Relaxed structures: HfCo2Sn

In HfCo2Sn, the spins of the Co atoms were started parallel, alternating in sign from one plane of Co to the next, or absent. The atoms, the lattice and the sizes of the moments relaxed in each state.

HfCo2Sn (P42/mmc), spins ferromagnetic, relaxed in PBEsol (VASP):
{"group": "P4_2/mmc", "cell": {"a": 6.181, "c": 6.22}, "sites": [["Co", "8n", 0.2454, 0.2454, 0.25], ["Hf", "2a", 0, 0, 0], ["Hf", "2d", 0, 0.5, 0.5], ["Sn", "2b", 0.5, 0.5, 0], ["Sn", "2c", 0, 0.5, 0]]}

HfCo2Sn (P42/mmc), spins alternating (100) planes, relaxed in PBEsol (VASP):
{"group": "P4_2/mmc", "cell": {"a": 6.12, "c": 6.296}, "sites": [["Co", "8n", 0.2451, 0.2451, 0.25], ["Hf", "2a", 0, 0, 0], ["Hf", "2d", 0, 0.5, 0.5], ["Sn", "2b", 0.5, 0.5, 0], ["Sn", "2c", 0, 0.5, 0]]}

HfCo2Sn (P42/mmc), spins alternating (110) planes, relaxed in PBEsol (VASP):
{"group": "P4_2/mmc", "cell": {"a": 6.12, "c": 6.296}, "sites": [["Co", "8n", 0.2451, 0.2451, 0.25], ["Hf", "2a", 0, 0, 0], ["Hf", "2d", 0, 0.5, 0.5], ["Sn", "2b", 0.5, 0.5, 0], ["Sn", "2c", 0, 0.5, 0]]}

HfCo2Sn (P42/mmc), no spin, relaxed in PBEsol (VASP):
{"group": "P4_2/mmc", "cell": {"a": 6.12, "c": 6.296}, "sites": [["Co", "8n", 0.2451, 0.2451, 0.25], ["Hf", "2a", 0, 0, 0], ["Hf", "2d", 0, 0.5, 0.5], ["Sn", "2b", 0.5, 0.5, 0], ["Sn", "2c", 0, 0.5, 0]]}
